Crystal record: K2AuGaF6 (C2/m)

This crystal was derived from Ag2AuGaF6 (C2/m) by replacing Ag by K.

Method
GPAW relaxed the cell in PBEsol, with GPAW's PBE PAW data sets, plane waves to 600 eV, Gaussian smearing of 0.02 eV. That geometry also served for the hybrid HSE06 (VASP). A copy was also relaxed with the machine-learned potential PET-MAD-S 1.6.

Computing times, on virtual CPUs of a shared Intel Xeon server
Method | k-points | One run
PBEsol (GPAW) | 5×5×6 | 5.9 min on 2 CPUs
r2SCAN (VASP) | 5×5×6 | not given
HLE17 (VASP) | 5×5×6 | not given
HSE12s (VASP) | 3×3×3 | not given
HSE06 (VASP) | 3×3×3 | not given
PET-MAD-S 1.6 | n/a | under 1 s on 1 CPU
One run is the wall time to compute the 10-atom cell from scratch, at fixed geometry with those k-points, plus any analysis of its bands, orbitals and charges, which differs between methods. Semilocal runs correct the energies, forces and stresses of HSE12s (VASP) and HSE06 (VASP) for a coarse k-mesh, and a single run's time leaves them out.

An atom moved by 1.1 Å as the cell relaxed, so its bonds may not be those that it was built with. The cell's proportions changed by 26% as it relaxed. The HSE06 k-mesh is coarse, which can put its gap about 0.05 eV off.

Structure
data_K2AuGaF6
_symmetry_space_group_name_H-M 'C2/m'
_symmetry_Int_Tables_number 12
_cell_length_a 7.38
_cell_length_b 9.887
_cell_length_c 5.927
_cell_angle_alpha 90
_cell_angle_beta 120.84
_cell_angle_gamma 90
loop_
_atom_site_label
_atom_site_fract_x
_atom_site_fract_y
_atom_site_fract_z
F1 0.3187 0 0.6706
F2 0.3306 0.1353 0.2581
Ga1 0 0.5 0.5
K1 0 0.2751 0
Au1 0 0 0.5

Properties
Property | Method and value
Band gap (eV) | PBEsol gives 3.22, HSE06 gives 4.87
Formation energy (eV/atom) | PBEsol gives −2.257, PET-MAD-S 1.6 gives −2.540
Volume per atom (Å³) | PBEsol gives 18.57, PET-MAD-S 1.6 gives 18.18
Harmonic-mean electron mass (m_e) | PBEsol gives 0.933, HSE06 gives 0.872
Highest TO phonon at Γ (cm⁻¹) | PBEsol gives 569, PET-MAD-S 1.6 gives 565

In PBEsol the gap is indirect; the valence edge is mainly Au d and Au s; the conduction edge is mainly Au d and F p. Local-orbital LDA in the program SIESTA has no result, as it relaxes the crystal to another structure.

Stability
At 0 K, PBEsol finds it unstable, with imaginary vibration at the zone centre (down to 31i cm⁻¹).